TiV2Si2C5 (R3m)

This crystal was modelled from TiMo2Si2C5 (R3m; itself made from SiC by substitution) by replacing Mo by V.

Structure relaxed by PBE in the program Quantum ESPRESSO. Relaxed separately: the machine-learned potential MACE-MPA-0.

Computing times, on virtual CPUs of a shared server
Method | k-points | One run
PBE (Quantum ESPRESSO) | 12×12×12 | 4 min on 16 CPUs
MS2 (VASP) | 12×12×12 | not given
MACE-MPA-0 | n/a | under 1 s on 1 CPU
One run is the wall time to compute the 10-atom cell from scratch, at fixed geometry with those k-points, plus any analysis of its bands, orbitals and charges, which differs between methods.

The density of states is a broadened average over interpolated bands, and can be 20% or more from the value at the Fermi level itself. The formation energy's elemental references include diamond-cubic C.

The crystal is trigonal (R3m). Its primitive cell in POSCAR format:
TiV2Si2C5
1.0
2.7428 -1.5835 0
0 -3.1671 0
-0.9143 1.5835 -13.1352
C Si Ti V
5 2 1 2
Direct
0.1309 0.1309 0.3927
0.4006 0.4006 0.2017
0.5984 0.5984 0.7951
0.8661 0.8661 0.5983
0.0036 0.0036 0.0108
0.0823 0.0823 0.2469
0.3514 0.3514 0.0541
0.9502 0.9502 0.8507
0.5499 0.5499 0.6497
0.8167 0.8167 0.45

Method | Formation energy (eV/atom) | Volume per atom (Å³) | Bulk modulus (GPa) | Density of states at E_F (states/eV per atom)
PBE | −0.058 | 11.41 | n/a | 0.47
MACE-MPA-0 | −0.104 | 11.51 | 197 | n/a

It has no band gap in PBE, and the states at the Fermi level are mainly V d.

At 0 K, MACE-MPA-0 finds no imaginary vibration in a supercell of 40 atoms.